Relaxed structures: MgZn3S3Se

A uniaxial stress strained MgZn3S3Se along [1-100]. Positive strain is tensile. Indices refer to the conventional cell of the ordered crystal (R3m). The atoms and the rest of the lattice relaxed, so that the only stress is the imposed one.

MgZn3S3Se (R3m), +0.5% uniaxial strain along [1-100], relaxed in PBEsol (VASP):
{"group": "Cm", "cell": {"a": 6.766, "b": 3.879, "c": 12.907, "beta": 99.89}, "sites": [["Mg", "2a", 0.2497, 0, 0.7476], ["S", "2a", 0.0597, 0.5, 0.6798], ["S", "2a", 0.313, 0.5, 0.4404], ["S", "2a", 0.3132, 0, 0.9405], ["Se", "2a", 0.0629, 0, 0.1892], ["Zn", "2a", 0.2531, 0.5, 0.2582], ["Zn", "2a", 0.499, 0, 0.497], ["Zn", "2a", 0.4994, 0.5, 0.9974]]}

MgZn3S3Se (R3m), +1% uniaxial strain along [1-100], relaxed in PBEsol (VASP):
{"group": "Cm", "cell": {"a": 6.799, "b": 3.871, "c": 12.889, "beta": 99.78}, "sites": [["Mg", "2a", 0.2501, 0, 0.7475], ["S", "2a", 0.0596, 0.5, 0.6799], ["S", "2a", 0.3127, 0.5, 0.4405], ["S", "2a", 0.313, 0, 0.9405], ["Se", "2a", 0.0626, 0, 0.1893], ["Zn", "2a", 0.2534, 0.5, 0.2581], ["Zn", "2a", 0.4991, 0, 0.4969], ["Zn", "2a", 0.4995, 0.5, 0.9973]]}

MgZn3S3Se (R3m), +1.5% uniaxial strain along [1-100], relaxed in PBEsol (VASP):
{"group": "Cm", "cell": {"a": 6.833, "b": 3.864, "c": 12.871, "beta": 99.68}, "sites": [["Mg", "2a", 0.2506, 0, 0.7473], ["S", "2a", 0.0595, 0.5, 0.6801], ["S", "2a", 0.3124, 0.5, 0.4406], ["S", "2a", 0.3128, 0, 0.9406], ["Se", "2a", 0.0623, 0, 0.1894], ["Zn", "2a", 0.2536, 0.5, 0.258], ["Zn", "2a", 0.4992, 0, 0.4968], ["Zn", "2a", 0.4997, 0.5, 0.9972]]}

MgZn3S3Se (R3m), +1.5% uniaxial strain along [1-100], other dimensions held, relaxed in PBEsol (VASP):
{"group": "Cm", "cell": {"a": 6.833, "b": 3.887, "c": 12.931, "beta": 100.14}, "sites": [["Mg", "2a", 0.2511, 0, 0.7473], ["S", "2a", 0.06, 0.5, 0.68], ["S", "2a", 0.3123, 0, 0.9406], ["S", "2a", 0.3126, 0.5, 0.4405], ["Se", "2a", 0.062, 0, 0.1895], ["Zn", "2a", 0.2533, 0.5, 0.258], ["Zn", "2a", 0.4992, 0.5, 0.9973], ["Zn", "2a", 0.4994, 0, 0.4969]]}
